Relaxed structures: VNbO4

Biaxial strain was applied to VNbO4 in the (001) plane. Positive strain is tensile. Indices refer to the conventional cell of the ordered crystal (Pmmm). On the tetragonal axes of the simpler crystal in which V and Nb aren't told apart, (001) is of the type {110}. The atoms and the rest of the lattice relaxed, so that the only stress is the imposed one.

VNbO4 (Pmmm), +0.5% biaxial strain in the (001) plane, spin-polarized, relaxed in PBE (VASP):
{"group": "Pmmm", "cell": {"a": 2.991, "b": 6.715, "c": 6.723}, "sites": [["Nb", "1a", 0, 0, 0], ["Nb", "1f", 0.5, 0.5, 0], ["O", "2m", 0, 0.2963, 0], ["O", "2n", 0, 0.196, 0.5], ["O", "2s", 0.5, 0, 0.1985], ["O", "2t", 0.5, 0.5, 0.2968], ["V", "1d", 0.5, 0, 0.5], ["V", "1g", 0, 0.5, 0.5]]}

VNbO4 (Pmmm), +1% biaxial strain in the (001) plane, spin-polarized, relaxed in PBE (VASP):
{"group": "Pmmm", "cell": {"a": 3.006, "b": 6.698, "c": 6.757}, "sites": [["Nb", "1a", 0, 0, 0], ["Nb", "1f", 0.5, 0.5, 0], ["O", "2m", 0, 0.297, 0], ["O", "2n", 0, 0.1961, 0.5], ["O", "2s", 0.5, 0, 0.1973], ["O", "2t", 0.5, 0.5, 0.2962], ["V", "1d", 0.5, 0, 0.5], ["V", "1g", 0, 0.5, 0.5]]}

VNbO4 (Pmmm), +1.5% biaxial strain in the (001) plane, spin-polarized, relaxed in PBE (VASP):
{"group": "Pmmm", "cell": {"a": 3.021, "b": 6.683, "c": 6.79}, "sites": [["Nb", "1a", 0, 0, 0], ["Nb", "1f", 0.5, 0.5, 0], ["O", "2m", 0, 0.2977, 0], ["O", "2n", 0, 0.1962, 0.5], ["O", "2s", 0.5, 0, 0.1961], ["O", "2t", 0.5, 0.5, 0.2955], ["V", "1d", 0.5, 0, 0.5], ["V", "1g", 0, 0.5, 0.5]]}

VNbO4 (Pmmm), +1.5% biaxial strain in the (001) plane, other dimensions held, spin-polarized, relaxed in PBE (VASP):
{"group": "Pmmm", "cell": {"a": 3.021, "b": 6.731, "c": 6.79}, "sites": [["Nb", "1a", 0, 0, 0], ["Nb", "1f", 0.5, 0.5, 0], ["O", "2m", 0, 0.2973, 0], ["O", "2n", 0, 0.1951, 0.5], ["O", "2s", 0.5, 0, 0.1959], ["O", "2t", 0.5, 0.5, 0.2958], ["V", "1d", 0.5, 0, 0.5], ["V", "1g", 0, 0.5, 0.5]]}
